Relaxed structures: YPtBi

One point defect at a time was put into YPtBi: Y vacancy; Pt-on-Y antisite; Bi interstitial. The perfect cell has 24 atoms. Its lattice was held, and the atoms relaxed.

YPtBi (F-43m), relaxed in r2SCAN+rVV10 (our DFT code):
{"group": "F-43m", "cell": {"a": 6.674}, "sites": [["Bi", "4a", 0, 0, 0], ["Pt", "4d", 0.25, 0.25, 0.75], ["Y", "4b", 0, 0, 0.5]]}

A neutral Y vacancy in YPtBi (F-43m), 24-atom cell, relaxed in r2SCAN (our DFT code):
{"group": "F-43m", "cell": {"a": 13.407}, "sites": [["Bi", "4a", 0, 0, 0], ["Bi", "4b", 0, 0, 0.5], ["Bi", "24g", 0.0077, 0.25, 0.75], ["Pt", "16e", 0.1218, 0.1218, 0.6218], ["Pt", "16e", 0.1265, 0.1265, 0.1265], ["Y", "4c", 0.25, 0.25, 0.25], ["Y", "24f", 0, 0, 0.248]]}

A neutral Y vacancy in YPtBi (F-43m), 24-atom cell, relaxed in PBEsol (our DFT code):
{"group": "F-43m", "cell": {"a": 13.299}, "sites": [["Bi", "4a", 0, 0, 0], ["Bi", "4b", 0, 0, 0.5], ["Bi", "24g", 0.0075, 0.25, 0.75], ["Pt", "16e", 0.1223, 0.1223, 0.6223], ["Pt", "16e", 0.1264, 0.1264, 0.1264], ["Y", "4c", 0.25, 0.25, 0.25], ["Y", "24f", 0, 0, 0.2482]]}

A neutral Y vacancy in YPtBi (F-43m), 24-atom cell, relaxed in PBE (VASP):
{"group": "F-43m", "cell": {"a": 13.49}, "sites": [["Bi", "4a", 0, 0, 0], ["Bi", "4b", 0, 0, 0.5], ["Bi", "24g", 0.0076, 0.25, 0.75], ["Pt", "16e", 0.1218, 0.1218, 0.6218], ["Pt", "16e", 0.1265, 0.1265, 0.1265], ["Y", "4c", 0.25, 0.25, 0.25], ["Y", "24f", 0, 0, 0.248]]}

A neutral Y vacancy in YPtBi (F-43m), 24-atom cell, relaxed in r2SCAN+rVV10 (our DFT code):
{"group": "F-43m", "cell": {"a": 13.349}, "sites": [["Bi", "4a", 0, 0, 0], ["Bi", "4b", 0, 0, 0.5], ["Bi", "24g", 0.0079, 0.25, 0.75], ["Pt", "16e", 0.1222, 0.1222, 0.6222], ["Pt", "16e", 0.1265, 0.1265, 0.1265], ["Y", "4c", 0.25, 0.25, 0.25], ["Y", "24f", 0, 0, 0.248]]}

A neutral Pt-on-Y antisite in YPtBi (F-43m), 24-atom cell, relaxed in r2SCAN (our DFT code):
{"group": "F-43m", "cell": {"a": 13.407}, "sites": [["Bi", "4a", 0, 0, 0], ["Bi", "4b", 0, 0, 0.5], ["Bi", "24g", 0.0022, 0.25, 0.75], ["Pt", "4d", 0.25, 0.25, 0.75], ["Pt", "16e", 0.1253, 0.1253, 0.1253], ["Pt", "16e", 0.1287, 0.1287, 0.6287], ["Y", "4c", 0.25, 0.25, 0.25], ["Y", "24f", 0, 0, 0.2492]]}

A neutral Pt-on-Y antisite in YPtBi (F-43m), 24-atom cell, relaxed in PBEsol (our DFT code):
{"group": "F-43m", "cell": {"a": 13.299}, "sites": [["Bi", "4a", 0, 0, 0], ["Bi", "4b", 0, 0, 0.5], ["Bi", "24g", 0.0023, 0.25, 0.75], ["Pt", "4d", 0.25, 0.25, 0.75], ["Pt", "16e", 0.1253, 0.1253, 0.1253], ["Pt", "16e", 0.1287, 0.1287, 0.6287], ["Y", "4c", 0.25, 0.25, 0.25], ["Y", "24f", 0, 0, 0.2493]]}

A neutral Pt-on-Y antisite in YPtBi (F-43m), 24-atom cell, relaxed in PBE (VASP):
{"group": "F-43m", "cell": {"a": 13.49}, "sites": [["Bi", "4a", 0, 0, 0], ["Bi", "4b", 0, 0, 0.5], ["Bi", "24g", 0.0026, 0.25, 0.75], ["Pt", "4d", 0.25, 0.25, 0.75], ["Pt", "16e", 0.1254, 0.1254, 0.1254], ["Pt", "16e", 0.1281, 0.1281, 0.6281], ["Y", "4c", 0.25, 0.25, 0.25], ["Y", "24f", 0, 0, 0.2491]]}

A neutral Pt-on-Y antisite in YPtBi (F-43m), 24-atom cell, relaxed in r2SCAN+rVV10 (our DFT code):
{"group": "F-43m", "cell": {"a": 13.349}, "sites": [["Bi", "4a", 0, 0, 0], ["Bi", "4b", 0, 0, 0.5], ["Bi", "24g", 0.0022, 0.25, 0.75], ["Pt", "4d", 0.25, 0.25, 0.75], ["Pt", "16e", 0.1253, 0.1253, 0.1253], ["Pt", "16e", 0.1288, 0.1288, 0.6288], ["Y", "4c", 0.25, 0.25, 0.25], ["Y", "24f", 0, 0, 0.2492]]}

A neutral Bi interstitial in YPtBi (F-43m), 24-atom cell, relaxed in PBE (VASP):
{"group": "F-43m", "cell": {"a": 13.49}, "sites": [["Bi", "4a", 0, 0, 0], ["Bi", "16e", 0.1236, 0.1236, 0.6236], ["Bi", "16e", 0.1325, 0.1325, 0.1325], ["Pt", "4c", 0.25, 0.25, 0.25], ["Pt", "4d", 0.25, 0.25, 0.75], ["Pt", "24f", 0, 0, 0.249], ["Y", "16e", 0.122, 0.122, 0.378], ["Y", "16e", 0.1296, 0.1296, 0.8704]]}

A neutral Bi interstitial in YPtBi (F-43m), 24-atom cell, relaxed in r2SCAN+rVV10 (our DFT code):
{"group": "F-43m", "cell": {"a": 13.349}, "sites": [["Bi", "4a", 0, 0, 0], ["Bi", "16e", 0.1236, 0.1236, 0.6236], ["Bi", "16e", 0.1324, 0.1324, 0.1324], ["Pt", "4c", 0.25, 0.25, 0.25], ["Pt", "4d", 0.25, 0.25, 0.75], ["Pt", "24f", 0, 0, 0.2491], ["Y", "16e", 0.1221, 0.1221, 0.3779], ["Y", "16e", 0.1295, 0.1295, 0.8705]]}
